Crystal record: TaNb2Mo3 (I4/mmm)

TaNb2Mo3 was derived from TaNb2Mo3 (P4/mmm) by rearranging the Nb and Ta atoms into a pattern of space group I4/mmm.

r2SCAN: meta-GGA DFT (our DFT code), gave the structure
HSE06: hybrid DFT (our DFT code), at the r2SCAN geometry
PBEsol: plane-wave DFT (our DFT code), relaxed for itself

Computing times, on virtual CPUs of a shared Intel Xeon server
Method | k-points | One run
r2SCAN (our DFT code) | 8×8×8 | 3.4 min on 1 CPU
r2SCAN (VASP) | 8×8×8 | not given
PBEsol (our DFT code) | 8×8×8 | 1.9 min on 1 CPU
r2SCAN+SOC (our DFT code) | 8×8×8 | 4.5 min on 4 CPUs
HSE06 (our DFT code) | 8×8×8 | 1.8 min on 16 CPUs
One run is the wall time to compute the 12-atom cell from scratch, at fixed geometry with those k-points, plus any analysis of its bands, orbitals and charges, which differs between methods.

HSE06 tends to make a metal's bands too wide and its moments too large, so a GGA is often nearer to measurement. The density of states is a broadened average over interpolated bands, and can be 20% or more from the value at the Fermi level itself. The k-mesh alone can make changes of about 3% in the density of states, so its trend here is hardly resolved.

Property | Method and value
Formation energy (eV/atom) | r2SCAN gives −0.155, PBEsol gives −0.150
Volume per atom (Å³) | r2SCAN gives 16.65, PBEsol gives 16.30
Bulk modulus (GPa) | PBEsol gives 237
Density of states within 0.4 eV of E_F (states/eV per atom) | r2SCAN gives 0.70, HSE06 gives 0.61, PBEsol gives 0.69
Shear modulus (GPa) | PBEsol gives 86
Debye temperature from elasticity (K) | PBEsol gives 367

It has no band gap in r2SCAN. It has none in HSE06 either. The machine-learned potential PET-OMat-S disagrees on the shear modulus, giving 57 GPa.

At 0 K, PBEsol finds no imaginary vibration at the zone centre.

The crystal is tetragonal (I4/mmm). Its primitive cell in extended XYZ format, in Å:
12
Lattice="-3.2193 3.2193 0 -3.2193 -3.2193 0 3.2193 0 9.6413" pbc="T T T"
Nb 0 0 3.213
Nb -3.219 0 3.213
Nb 0 0 6.433
Nb -3.219 0 9.635
Ta -3.219 0 6.423
Ta -3.219 0 0.003
Mo -1.61 -1.61 4.819
Mo -1.61 1.61 4.819
Mo -1.61 -1.61 1.607
Mo -1.61 1.61 1.607
Mo -1.61 -1.61 8.034
Mo -1.61 1.61 8.034